Cubic Mn7Zn6Ge2 from first principles

The starting structure is that of Ni7Zn6Ge2 (Fd-3m), with Ni replaced by Mn.

VASP relaxed the atoms and the lattice in PBE, with PBE PAW potentials (Mn_pv, Zn, Ge_d), a 520 eV cutoff, Gaussian smearing of 0.1 eV and 4×4×4 k-points along the computed cell's own vectors. The spins are collinear and spin–orbit coupling is left out, so no moment has an orbital part. An atom's moment is the part within a sphere round it, so the atoms' moments needn't add up to the cell's. In a test, such moments on V to Ni lay typically 0.2 to 0.4 μB from measured ordered moments. In a test, a search of spin orders like the one below ended with antiparallel spins for three in four known antiferromagnets, and with parallel ones for seven in eight ferromagnets.

Computing times, on virtual CPUs of a shared Intel Xeon server
Method | k-points | Work | Runs | Total CPU time
PBE (VASP) | 4×4×4 | 1 cell of 30 atoms, relaxed | 4 | 5 h
A total includes any relaxation, mostly from another method's geometry, and further runs for band edges, spin states, other properties or references, whose cells and meshes can differ.

The PBE formation energy is against the pure elements, each relaxed by the same method, and has no fitted corrections. In a test on known compounds, such values lay typically 0.05 eV per atom from measured enthalpies, and over 0.18 in one case of ten.

The crystal is cubic, Fd-3m (No. 227, origin choice 1), with a = 11.955 Å. These and the sites are of the conventional cell, and the computed one has 30 atoms.

Element | Site | Position | Spin moment in PBE (μB)
Mn | 48f | 0, 0, 0.2485 | 2.98
Mn | 8a | 0, 0, 0 | 3.01
Zn | 32e | 0.1233, 0.1233, 0.3767 | −0.05
Zn | 16c | 0.1250, 0.1250, 0.1250 | −0.07
Ge | 16d | 0.1250, 0.1250, 0.6250 | −0.11

Net spin moment of the 30-atom cell: PBE gives 41.36 μB
Formation energy: PBE gives 0.075 eV/atom
Volume: PBE gives 14.24 Å³ per atom

In PBE the state given has parallel spins, and no gap or one of under 0.1 eV. Its spins started with sizes of 4 μB on Mn. The crystal was first relaxed from a start with parallel spins, and two other patterns of signs were then tried at that geometry. The first state is the one given. The nearest other had antiparallel spins that don't cancel, with a net moment of 34.90 μB for this cell, and lay 19 meV per atom of Mn above it. An order that wasn't tried may lie lower. The relaxation kept the symmetry of the atoms and their starting spins. Any distortions of under 0.02 Å were then averaged out.

As the formation energy is positive, the crystal is unstable against its elements in this method.